Relaxed structures: Ga5As4Sb

Films of Ga5As4Sb with (100) faces were cut to different thicknesses. Each has the bulk's composition, and bare surfaces. Indices refer to the conventional cell of the ordered crystal (I-4m2). On the cubic axes of the simpler crystal in which As and Sb aren't told apart, (100) is of the type {110}. The in-plane lattice was held at the bulk's, and all atoms relaxed.

Ga5As4Sb (I-4m2), relaxed in HSE06:
{"group": "I-4m2", "cell": {"a": 4.084, "c": 28.872}, "sites": [["As", "4f", 0, 0.5, 0.1457], ["As", "4f", 0, 0.5, 0.5485], ["Ga", "2a", 0, 0, 0], ["Ga", "4e", 0, 0, 0.1942], ["Ga", "4e", 0, 0, 0.4029], ["Sb", "2d", 0, 0.5, 0.75]]}

The (100) surface of Ga5As4Sb (I-4m2), 4.1 Å film, relaxed in HSE06:
20
Lattice="4.0845 0 0 0 28.8722 0 0 0 15.0368" pbc="T T F"
Sb 0 21.369 5.732
As 0 15.726 6.314
As 0 4.221 6.364
As 0 27.245 6.379
As 0 9.752 6.507
Ga 2.042 20.318 6.946
Ga 2.042 3.179 7.248
Ga 2.042 14.717 7.214
Ga 2.042 26.208 7.243
Ga 2.042 8.844 7.527
Ga 0 23.28 7.509
Ga 0 0.281 7.823
Ga 0 11.772 7.793
Ga 0 17.616 7.789
Ga 0 5.882 8.091
As 2.042 24.188 8.53
As 2.042 1.29 8.723
As 2.042 12.809 8.658
As 2.042 18.657 8.672
Sb 2.042 6.933 9.305

The (100) surface of Ga5As4Sb (I-4m2), 4.1 Å film, relaxed in PBEsol:
20
Lattice="4.0736 0 0 0 28.6606 0 0 0 15.0368" pbc="T T F"
Sb 0 21.195 5.746
As 0 4.176 6.342
As 0 15.618 6.289
As 0 27.049 6.386
As 0 9.672 6.494
Ga 2.037 20.17 6.976
Ga 2.037 14.622 7.204
Ga 2.037 3.162 7.257
Ga 2.037 26.023 7.261
Ga 2.037 8.78 7.526
Ga 0 23.111 7.51
Ga 0 0.292 7.833
Ga 0 11.692 7.776
Ga 0 17.493 7.779
Ga 0 5.84 8.06
As 2.037 24.002 8.543
As 2.037 1.288 8.748
As 2.037 12.719 8.651
As 2.037 18.507 8.695
Sb 2.037 6.865 9.291

The (100) surface of Ga5As4Sb (I-4m2), 4.1 Å film, relaxed in r2SCAN:
20
Lattice="4.079 0 0 0 28.7424 0 0 0 15.0368" pbc="T T F"
Sb 0 21.26 5.733
As 0 15.671 6.323
As 0 4.208 6.357
As 0 27.121 6.406
As 0 9.694 6.515
Ga 2.039 20.222 6.949
Ga 2.039 3.174 7.234
Ga 2.039 14.662 7.207
Ga 2.039 26.089 7.258
Ga 2.039 8.796 7.529
Ga 0 23.167 7.508
Ga 0 0.291 7.83
Ga 0 11.718 7.779
Ga 0 17.546 7.803
Ga 0 5.851 8.088
As 2.039 24.065 8.522
As 2.039 12.75 8.631
As 2.039 1.3 8.714
As 2.039 18.58 8.68
Sb 2.039 6.889 9.304

The (100) surface of Ga5As4Sb (I-4m2), 6.1 Å film, relaxed in HSE06:
30
Lattice="4.0845 0 0 0 28.8722 0 0 0 17.0737" pbc="T T F"
Sb 0 21.695 6.114
As 0 4.195 6.297
As 0 10.292 6.295
As 0 15.911 6.3
As 0 27.429 6.301
Ga 2.042 9.05 6.841
Ga 2.042 2.977 6.889
Ga 2.042 14.696 6.892
Ga 2.042 20.311 6.879
Ga 2.042 26.214 6.897
As 2.042 1.151 8.537
Ga 0 5.326 8.537
Sb 2.042 7.004 8.537
Ga 0 11.419 8.537
As 2.042 12.866 8.537
Ga 0 17.053 8.537
As 2.042 18.507 8.537
Ga 0 22.92 8.537
As 2.042 24.378 8.537
Ga 0 28.574 8.537
Ga 2.042 2.977 10.184
Ga 2.042 9.05 10.232
Ga 2.042 14.696 10.182
Ga 2.042 20.311 10.194
Ga 2.042 26.214 10.177
As 0 4.195 10.777
As 0 10.292 10.778
As 0 15.911 10.774
As 0 27.429 10.773
Sb 0 21.695 10.959

The (100) surface of Ga5As4Sb (I-4m2), 6.1 Å film, relaxed in PBEsol:
30
Lattice="4.0736 0 0 0 28.6606 0 0 0 17.0737" pbc="T T F"
Sb 0 21.545 6.114
As 0 4.169 6.294
As 0 10.229 6.295
As 0 15.809 6.296
As 0 27.234 6.297
Ga 2.037 2.958 6.904
Ga 2.037 8.994 6.862
Ga 2.037 14.6 6.907
Ga 2.037 20.171 6.897
Ga 2.037 26.026 6.911
As 2.037 1.127 8.537
Ga 0 5.26 8.537
Sb 2.037 6.938 8.537
Ga 0 11.321 8.537
As 2.037 12.766 8.537
Ga 0 16.908 8.537
As 2.037 18.36 8.537
Ga 0 22.729 8.537
As 2.037 24.185 8.537
Ga 0 28.339 8.537
Ga 2.037 2.958 10.17
Ga 2.037 8.994 10.212
Ga 2.037 14.6 10.167
Ga 2.037 20.171 10.177
Ga 2.037 26.026 10.162
As 0 4.169 10.78
As 0 10.229 10.779
As 0 15.809 10.778
As 0 27.234 10.776
Sb 0 21.545 10.96

The (100) surface of Ga5As4Sb (I-4m2), 6.1 Å film, relaxed in r2SCAN:
30
Lattice="4.079 0 0 0 28.7424 0 0 0 17.0737" pbc="T T F"
Sb 0 21.595 6.113
As 0 4.169 6.301
As 0 10.252 6.301
As 0 15.843 6.303
As 0 27.302 6.305
Ga 2.039 9.018 6.843
Ga 2.039 2.959 6.889
Ga 2.039 14.636 6.891
Ga 2.039 20.218 6.879
Ga 2.039 26.094 6.897
As 2.039 1.142 8.537
Ga 0 5.295 8.537
Sb 2.039 6.971 8.537
Ga 0 11.375 8.537
As 2.039 12.815 8.537
Ga 0 16.977 8.537
As 2.039 18.424 8.537
Ga 0 22.814 8.537
As 2.039 24.267 8.537
Ga 0 28.441 8.537
Ga 2.039 2.959 10.184
Ga 2.039 9.018 10.231
Ga 2.039 14.636 10.182
Ga 2.039 20.218 10.195
Ga 2.039 26.094 10.177
As 0 4.169 10.772
As 0 10.252 10.773
As 0 15.843 10.771
As 0 27.302 10.769
Sb 0 21.595 10.96

The (100) surface of Ga5As4Sb (I-4m2), 8.1 Å film, relaxed in HSE06:
40
Lattice="4.0845 0 0 0 28.8722 0 0 0 19.1105" pbc="T T F"
As 0 4.139 6.039
As 0 10.445 6.171
Sb 0 21.614 6.27
As 0 27.318 6.268
As 0 15.996 6.46
Ga 2.042 9.214 6.74
Ga 2.042 3.007 6.79
Ga 2.042 26.198 7.039
Ga 2.042 14.81 7.118
Ga 2.042 20.335 7.22
Ga 0 5.475 8.118
Sb 2.042 7.105 8.294
Ga 0 28.68 8.332
As 2.042 1.226 8.443
Ga 0 11.518 8.402
As 2.042 12.921 8.643
Ga 0 17.153 8.647
Ga 0 23.009 8.553
As 2.042 24.432 8.711
As 2.042 18.563 8.875
As 0 4.127 10.236
As 0 9.996 10.4
Ga 2.042 2.716 10.464
As 0 27.357 10.468
Ga 2.042 8.573 10.557
As 0 15.662 10.668
Ga 2.042 25.955 10.708
Ga 2.042 14.244 10.779
Sb 0 21.541 10.817
Ga 2.042 19.911 10.992
Ga 0 5.899 11.891
Ga 0 0.374 11.993
Ga 0 11.762 12.071
Ga 0 17.443 12.321
Ga 0 23.65 12.371
As 2.042 1.56 12.651
Sb 2.042 7.178 12.84
As 2.042 12.882 12.842
As 2.042 24.881 12.939
As 2.042 18.575 13.072

The (100) surface of Ga5As4Sb (I-4m2), 8.1 Å film, relaxed in PBEsol:
40
Lattice="4.0736 0 0 0 28.6606 0 0 0 19.1105" pbc="T T F"
As 0 4.113 6.031
As 0 10.39 6.183
Sb 0 21.454 6.283
As 0 27.117 6.267
As 0 15.892 6.471
Ga 2.037 2.993 6.799
Ga 2.037 9.166 6.763
Ga 2.037 14.714 7.144
Ga 2.037 26.01 7.056
Ga 2.037 20.192 7.249
Ga 0 5.424 8.115
Sb 2.037 7.046 8.289
Ga 0 28.461 8.331
As 2.037 1.209 8.437
Ga 0 11.43 8.418
Ga 0 22.826 8.566
As 2.037 12.822 8.655
Ga 0 17.018 8.663
As 2.037 24.241 8.714
As 2.037 18.418 8.892
As 0 4.087 10.219
Ga 2.037 2.688 10.447
As 0 9.911 10.396
Ga 2.037 8.496 10.544
As 0 27.152 10.456
As 0 15.539 10.673
Ga 2.037 25.76 10.693
Ga 2.037 14.131 10.78
Sb 0 21.376 10.821
Ga 2.037 19.754 10.996
Ga 0 5.862 11.861
Ga 0 0.384 11.966
Ga 0 11.68 12.054
Ga 0 17.323 12.311
Ga 0 23.496 12.348
As 2.037 1.562 12.639
Sb 2.037 7.124 12.828
As 2.037 12.786 12.844
As 2.037 24.72 12.928
As 2.037 18.444 13.08

The (100) surface of Ga5As4Sb (I-4m2), 8.1 Å film, relaxed in r2SCAN:
40
Lattice="4.079 0 0 0 28.7424 0 0 0 19.1105" pbc="T T F"
As 0 4.117 6.045
As 0 10.412 6.184
Sb 0 21.514 6.284
As 0 27.192 6.277
As 0 15.928 6.473
Ga 2.039 9.185 6.735
Ga 2.039 2.989 6.784
Ga 2.039 26.077 7.038
Ga 2.039 14.746 7.118
Ga 2.039 20.237 7.223
Ga 0 5.446 8.121
Sb 2.039 7.072 8.277
Ga 0 28.55 8.336
As 2.039 1.218 8.434
Ga 0 11.471 8.414
As 2.039 12.866 8.642
Ga 0 22.904 8.569
Ga 0 17.072 8.66
As 2.039 24.322 8.709
As 2.039 18.475 8.877
As 0 4.104 10.234
As 0 9.95 10.402
Ga 2.039 2.701 10.451
Ga 2.039 8.532 10.542
As 0 27.238 10.468
As 0 15.589 10.677
Ga 2.039 25.842 10.697
Ga 2.039 14.179 10.775
Sb 0 21.444 10.833
Ga 2.039 19.817 10.989
Ga 0 5.866 11.887
Ga 0 0.375 11.992
Ga 0 11.706 12.072
Ga 0 17.361 12.326
Ga 0 23.556 12.375
As 2.039 1.557 12.637
Sb 2.039 7.143 12.827
As 2.039 12.821 12.833
As 2.039 24.783 12.927
As 2.039 18.488 13.066
